Relaxed structures: Hf3C2N

One point defect at a time was put into Hf3C2N: C vacancy; C-on-N antisite; Hf vacancy (next to 5 C and 1 N). The perfect cell has 30 atoms. Its lattice was held, and the atoms relaxed.

A neutral C vacancy in Hf3C2N (I4/mmm), 30-atom cell, relaxed in PBEsol (VASP):
{"group": "I4", "cell": {"a": 7.221, "c": 13.718}, "sites": [["C", "2a", 0, 0, 0.4361], ["C", "8c", 0.098, 0.3015, 0.2651], ["C", "8c", 0.0993, 0.2986, 0.9343], ["Hf", "2a", 0, 0, 0.2665], ["Hf", "2a", 0, 0, 0.5933], ["Hf", "2a", 0, 0, 0.9409], ["Hf", "8c", 0.1022, 0.3021, 0.433], ["Hf", "8c", 0.1036, 0.3029, 0.1001], ["Hf", "8c", 0.1048, 0.3082, 0.7669], ["N", "2a", 0, 0, 0.0985], ["N", "8c", 0.0993, 0.2981, 0.6005]]}

A neutral C-on-N antisite in Hf3C2N (I4/mmm), 30-atom cell, relaxed in PBEsol (VASP):
{"group": "I4/m", "cell": {"a": 7.221, "c": 13.718}, "sites": [["C", "2a", 0, 0, 0], ["C", "4e", 0, 0, 0.3355], ["C", "16i", 0.1003, 0.3009, 0.1657], ["Hf", "2b", 0, 0, 0.5], ["Hf", "4e", 0, 0, 0.1663], ["Hf", "8h", 0.0989, 0.2988, 0], ["Hf", "16i", 0.1, 0.3001, 0.333], ["N", "8h", 0.1004, 0.2985, 0.5]]}

A neutral Hf vacancy (next to 5 C and 1 N) in Hf3C2N (I4/mmm), 30-atom cell, relaxed in PBEsol (VASP):
{"group": "I4", "cell": {"a": 7.221, "c": 13.718}, "sites": [["C", "2a", 0, 0, 0.4357], ["C", "2a", 0, 0, 0.7573], ["C", "8c", 0.1018, 0.3007, 0.2655], ["C", "8c", 0.1024, 0.3102, 0.9354], ["Hf", "2a", 0, 0, 0.2686], ["Hf", "2a", 0, 0, 0.5982], ["Hf", "8c", 0.0966, 0.2948, 0.0976], ["Hf", "8c", 0.0984, 0.2967, 0.768], ["Hf", "8c", 0.108, 0.3019, 0.4337], ["N", "2a", 0, 0, 0.1085], ["N", "8c", 0.1026, 0.3009, 0.5994]]}
